Relaxed structures: PbSe

A uniaxial stress strained PbSe along [001]. Positive strain is tensile. The atoms and the rest of the lattice relaxed, so that the only stress is the imposed one.

PbSe (Fm-3m), +1.5% uniaxial strain along [001], relaxed in PBEsol (Quantum ESPRESSO):
{"group": "I4/mmm", "cell": {"a": 4.306, "c": 6.188}, "sites": [["Pb", "2a", 0, 0, 0], ["Se", "2b", 0, 0, 0.5]]}

PbSe (Fm-3m), +1.5% uniaxial strain along [001], relaxed in LDA (GPAW):
{"group": "I4/mmm", "cell": {"a": 4.26, "c": 6.121}, "sites": [["Pb", "2a", 0, 0, 0], ["Se", "2b", 0, 0, 0.5]]}

PbSe (Fm-3m), +1.5% uniaxial strain along [001], relaxed in SCAN (VASP):
{"group": "I4/mmm", "cell": {"a": 4.342, "c": 6.242}, "sites": [["Pb", "2a", 0, 0, 0], ["Se", "2b", 0, 0, 0.5]]}

PbSe (Fm-3m), +1.5% uniaxial strain along [001], relaxed in WC (SIESTA):
{"group": "I4/mmm", "cell": {"a": 4.336, "c": 6.231}, "sites": [["Pb", "2a", 0, 0, 0], ["Se", "2b", 0, 0, 0.5]]}

PbSe (Fm-3m), +3% uniaxial strain along [001], relaxed in PBEsol (Quantum ESPRESSO):
{"group": "I4/mmm", "cell": {"a": 4.301, "c": 6.28}, "sites": [["Pb", "2a", 0, 0, 0], ["Se", "2b", 0, 0, 0.5]]}

PbSe (Fm-3m), +3% uniaxial strain along [001], relaxed in LDA (GPAW):
{"group": "I4/mmm", "cell": {"a": 4.256, "c": 6.212}, "sites": [["Pb", "2a", 0, 0, 0], ["Se", "2b", 0, 0, 0.5]]}

PbSe (Fm-3m), +3% uniaxial strain along [001], relaxed in SCAN (VASP):
{"group": "I4/mmm", "cell": {"a": 4.336, "c": 6.334}, "sites": [["Pb", "2a", 0, 0, 0], ["Se", "2b", 0, 0, 0.5]]}

PbSe (Fm-3m), +3% uniaxial strain along [001], relaxed in WC (SIESTA):
{"group": "I4/mmm", "cell": {"a": 4.33, "c": 6.324}, "sites": [["Pb", "2a", 0, 0, 0], ["Se", "2b", 0, 0, 0.5]]}

PbSe (Fm-3m), +4.5% uniaxial strain along [001], relaxed in PBEsol (Quantum ESPRESSO):
{"group": "I4/mmm", "cell": {"a": 4.296, "c": 6.371}, "sites": [["Pb", "2a", 0, 0, 0], ["Se", "2b", 0, 0, 0.5]]}

PbSe (Fm-3m), +4.5% uniaxial strain along [001], relaxed in LDA (GPAW):
{"group": "I4/mmm", "cell": {"a": 4.251, "c": 6.302}, "sites": [["Pb", "2a", 0, 0, 0], ["Se", "2b", 0, 0, 0.5]]}

PbSe (Fm-3m), +4.5% uniaxial strain along [001], relaxed in SCAN (VASP):
{"group": "I4/mmm", "cell": {"a": 4.33, "c": 6.427}, "sites": [["Pb", "2a", 0, 0, 0], ["Se", "2b", 0, 0, 0.5]]}

PbSe (Fm-3m), +4.5% uniaxial strain along [001], relaxed in WC (SIESTA):
{"group": "I4/mmm", "cell": {"a": 4.325, "c": 6.416}, "sites": [["Pb", "2a", 0, 0, 0], ["Se", "2b", 0, 0, 0.5]]}

PbSe (Fm-3m), +4.5% uniaxial strain along [001], other dimensions held, relaxed in PBEsol (Quantum ESPRESSO):
{"group": "I4/mmm", "cell": {"a": 4.311, "c": 6.371}, "sites": [["Pb", "2a", 0, 0, 0], ["Se", "2b", 0, 0, 0.5]]}

PbSe (Fm-3m), +4.5% uniaxial strain along [001], other dimensions held, relaxed in LDA (GPAW):
{"group": "I4/mmm", "cell": {"a": 4.265, "c": 6.302}, "sites": [["Pb", "2a", 0, 0, 0], ["Se", "2b", 0, 0, 0.5]]}

PbSe (Fm-3m), +4.5% uniaxial strain along [001], other dimensions held, relaxed in SCAN (VASP):
{"group": "I4/mmm", "cell": {"a": 4.349, "c": 6.427}, "sites": [["Pb", "2a", 0, 0, 0], ["Se", "2b", 0, 0, 0.5]]}

PbSe (Fm-3m), +4.5% uniaxial strain along [001], other dimensions held, relaxed in WC (SIESTA):
{"group": "I4/mmm", "cell": {"a": 4.341, "c": 6.416}, "sites": [["Pb", "2a", 0, 0, 0], ["Se", "2b", 0, 0, 0.5]]}
